Relaxed structures: TiNiSb

In TiNiSb, one Sb atom in 8 was replaced by Sn, Pb or Bi. All runs used one cell of 24 atoms, in which the atoms and the lattice relaxed.

TiNiSb (F-43m), relaxed in vdW-DF2 (VASP):
{"group": "F-43m", "cell": {"a": 6.106}, "sites": [["Ni", "4d", 0.25, 0.25, 0.75], ["Sb", "4b", 0, 0, 0.5], ["Ti", "4a", 0, 0, 0]]}

TiNiSb (F-43m), relaxed in r2SCAN+SOC (our DFT code):
{"group": "F-43m", "cell": {"a": 5.91}, "sites": [["Ni", "4d", 0.25, 0.25, 0.75], ["Sb", "4b", 0, 0, 0.5], ["Ti", "4a", 0, 0, 0]]}

TiNiSb (F-43m), relaxed in HSE06 (our DFT code):
{"group": "F-43m", "cell": {"a": 5.884}, "sites": [["Ni", "4d", 0.25, 0.25, 0.75], ["Sb", "4b", 0, 0, 0.5], ["Ti", "4a", 0, 0, 0]]}

Sn substituting for Sb in TiNiSb (F-43m), 1 in 8, relaxed in r2SCAN (our DFT code):
{"group": "F-43m", "cell": {"a": 11.818}, "sites": [["Ni", "16e", 0.1238, 0.1238, 0.6238], ["Ni", "16e", 0.1252, 0.1252, 0.1252], ["Sb", "4c", 0.25, 0.25, 0.25], ["Sb", "24f", 0, 0, 0.2499], ["Sn", "4d", 0.25, 0.25, 0.75], ["Ti", "4a", 0, 0, 0], ["Ti", "4b", 0, 0, 0.5], ["Ti", "24g", 0.0017, 0.25, 0.75]]}

Sn substituting for Sb in TiNiSb (F-43m), 1 in 8, relaxed in PBEsol (our DFT code):
{"group": "F-43m", "cell": {"a": 11.742}, "sites": [["Ni", "16e", 0.1238, 0.1238, 0.6238], ["Ni", "16e", 0.1251, 0.1251, 0.1251], ["Sb", "4c", 0.25, 0.25, 0.25], ["Sb", "24f", 0, 0, 0.2499], ["Sn", "4d", 0.25, 0.25, 0.75], ["Ti", "4a", 0, 0, 0], ["Ti", "4b", 0, 0, 0.5], ["Ti", "24g", 0.0014, 0.25, 0.75]]}

Sn substituting for Sb in TiNiSb (F-43m), 1 in 8, relaxed in vdW-DF2 (VASP):
{"group": "F-43m", "cell": {"a": 12.205}, "sites": [["Ni", "16e", 0.1242, 0.1242, 0.6242], ["Ni", "16e", 0.1252, 0.1252, 0.1252], ["Sb", "4c", 0.25, 0.25, 0.25], ["Sb", "24f", 0, 0, 0.2499], ["Sn", "4d", 0.25, 0.25, 0.75], ["Ti", "4a", 0, 0, 0], ["Ti", "4b", 0, 0, 0.5], ["Ti", "24g", 0.0021, 0.25, 0.75]]}

Sn substituting for Sb in TiNiSb (F-43m), 1 in 8, relaxed in r2SCAN+SOC (our DFT code):
{"group": "F-43m", "cell": {"a": 11.817}, "sites": [["Ni", "16e", 0.1238, 0.1238, 0.6238], ["Ni", "16e", 0.1251, 0.1251, 0.1251], ["Sb", "4c", 0.25, 0.25, 0.25], ["Sb", "24f", 0, 0, 0.2499], ["Sn", "4d", 0.25, 0.25, 0.75], ["Ti", "4a", 0, 0, 0], ["Ti", "4b", 0, 0, 0.5], ["Ti", "24g", 0.0017, 0.25, 0.75]]}

Sn substituting for Sb in TiNiSb (F-43m), 1 in 8, relaxed in HSE06 (our DFT code):
{"group": "F-43m", "cell": {"a": 11.766}, "sites": [["Ni", "16e", 0.1236, 0.1236, 0.6236], ["Ni", "16e", 0.1252, 0.1252, 0.1252], ["Sb", "4c", 0.25, 0.25, 0.25], ["Sb", "24f", 0, 0, 0.2499], ["Sn", "4d", 0.25, 0.25, 0.75], ["Ti", "4a", 0, 0, 0], ["Ti", "4b", 0, 0, 0.5], ["Ti", "24g", 0.0019, 0.25, 0.75]]}

Pb substituting for Sb in TiNiSb (F-43m), 1 in 8, relaxed in r2SCAN (our DFT code):
{"group": "F-43m", "cell": {"a": 11.841}, "sites": [["Ni", "16e", 0.1217, 0.1217, 0.6217], ["Ni", "16e", 0.1251, 0.1251, 0.1251], ["Pb", "4d", 0.25, 0.25, 0.75], ["Sb", "4c", 0.25, 0.25, 0.25], ["Sb", "24f", 0, 0, 0.2496], ["Ti", "4a", 0, 0, 0], ["Ti", "4b", 0, 0, 0.5], ["Ti", "24g", 0.0003, 0.25, 0.25]]}

Pb substituting for Sb in TiNiSb (F-43m), 1 in 8, relaxed in PBEsol (our DFT code):
{"group": "F-43m", "cell": {"a": 11.766}, "sites": [["Ni", "16e", 0.1217, 0.1217, 0.6217], ["Ni", "16e", 0.1251, 0.1251, 0.1251], ["Pb", "4d", 0.25, 0.25, 0.75], ["Sb", "4c", 0.25, 0.25, 0.25], ["Sb", "24f", 0, 0, 0.2496], ["Ti", "4a", 0, 0, 0], ["Ti", "4b", 0, 0, 0.5], ["Ti", "24g", 0.0006, 0.25, 0.25]]}

Pb substituting for Sb in TiNiSb (F-43m), 1 in 8, relaxed in vdW-DF2 (VASP):
{"group": "F-43m", "cell": {"a": 12.237}, "sites": [["Ni", "16e", 0.1213, 0.1213, 0.6213], ["Ni", "16e", 0.1252, 0.1252, 0.1252], ["Pb", "4d", 0.25, 0.25, 0.75], ["Sb", "4c", 0.25, 0.25, 0.25], ["Sb", "24f", 0, 0, 0.2494], ["Ti", "4a", 0, 0, 0], ["Ti", "4b", 0, 0, 0.5], ["Ti", "24g", 0.0004, 0.25, 0.25]]}

Pb substituting for Sb in TiNiSb (F-43m), 1 in 8, relaxed in r2SCAN+SOC (our DFT code):
{"group": "F-43m", "cell": {"a": 11.839}, "sites": [["Ni", "16e", 0.1218, 0.1218, 0.6218], ["Ni", "16e", 0.1251, 0.1251, 0.1251], ["Pb", "4d", 0.25, 0.25, 0.75], ["Sb", "4c", 0.25, 0.25, 0.25], ["Sb", "24f", 0, 0, 0.2496], ["Ti", "4a", 0, 0, 0], ["Ti", "4b", 0, 0, 0.5], ["Ti", "24g", 0.0002, 0.25, 0.25]]}

Pb substituting for Sb in TiNiSb (F-43m), 1 in 8, relaxed in HSE06 (our DFT code):
{"group": "F-43m", "cell": {"a": 11.789}, "sites": [["Ni", "16e", 0.1218, 0.1218, 0.6218], ["Ni", "16e", 0.125, 0.125, 0.125], ["Pb", "4d", 0.25, 0.25, 0.75], ["Sb", "4c", 0.25, 0.25, 0.25], ["Sb", "24f", 0, 0, 0.2497], ["Ti", "4a", 0, 0, 0], ["Ti", "4b", 0, 0, 0.5], ["Ti", "24g", 0.0006, 0.25, 0.25]]}

Bi substituting for Sb in TiNiSb (F-43m), 1 in 8, relaxed in r2SCAN (our DFT code):
{"group": "F-43m", "cell": {"a": 11.856}, "sites": [["Bi", "4d", 0.25, 0.25, 0.75], ["Ni", "16e", 0.1222, 0.1222, 0.6222], ["Ni", "16e", 0.1245, 0.1245, 0.1245], ["Sb", "4c", 0.25, 0.25, 0.25], ["Sb", "24f", 0, 0, 0.2497], ["Ti", "4a", 0, 0, 0], ["Ti", "4b", 0, 0, 0.5], ["Ti", "24g", 0.0035, 0.25, 0.25]]}

Bi substituting for Sb in TiNiSb (F-43m), 1 in 8, relaxed in PBEsol (our DFT code):
{"group": "F-43m", "cell": {"a": 11.779}, "sites": [["Bi", "4d", 0.25, 0.25, 0.75], ["Ni", "16e", 0.1221, 0.1221, 0.6221], ["Ni", "16e", 0.1246, 0.1246, 0.1246], ["Sb", "4c", 0.25, 0.25, 0.25], ["Sb", "24f", 0, 0, 0.2496], ["Ti", "4a", 0, 0, 0], ["Ti", "4b", 0, 0, 0.5], ["Ti", "24g", 0.0032, 0.25, 0.25]]}

Bi substituting for Sb in TiNiSb (F-43m), 1 in 8, relaxed in vdW-DF2 (VASP):
{"group": "F-43m", "cell": {"a": 12.255}, "sites": [["Bi", "4d", 0.25, 0.25, 0.75], ["Ni", "16e", 0.1214, 0.1214, 0.6214], ["Ni", "16e", 0.124, 0.124, 0.124], ["Sb", "4c", 0.25, 0.25, 0.25], ["Sb", "24f", 0, 0, 0.2498], ["Ti", "4a", 0, 0, 0], ["Ti", "4b", 0, 0, 0.5], ["Ti", "24g", 0.0044, 0.25, 0.25]]}

Bi substituting for Sb in TiNiSb (F-43m), 1 in 8, relaxed in r2SCAN+SOC (our DFT code):
{"group": "F-43m", "cell": {"a": 11.855}, "sites": [["Bi", "4d", 0.25, 0.25, 0.75], ["Ni", "16e", 0.1221, 0.1221, 0.6221], ["Ni", "16e", 0.1245, 0.1245, 0.1245], ["Sb", "4c", 0.25, 0.25, 0.25], ["Sb", "24f", 0, 0, 0.2497], ["Ti", "4a", 0, 0, 0], ["Ti", "4b", 0, 0, 0.5], ["Ti", "24g", 0.0035, 0.25, 0.25]]}

Bi substituting for Sb in TiNiSb (F-43m), 1 in 8, relaxed in HSE06 (our DFT code):
{"group": "F-43m", "cell": {"a": 11.802}, "sites": [["Bi", "4d", 0.25, 0.25, 0.75], ["Ni", "16e", 0.1226, 0.1226, 0.6226], ["Ni", "16e", 0.1242, 0.1242, 0.1242], ["Sb", "4c", 0.25, 0.25, 0.25], ["Sb", "24f", 0, 0, 0.2498], ["Ti", "4a", 0, 0, 0], ["Ti", "4b", 0, 0, 0.5], ["Ti", "24g", 0.0043, 0.25, 0.25]]}
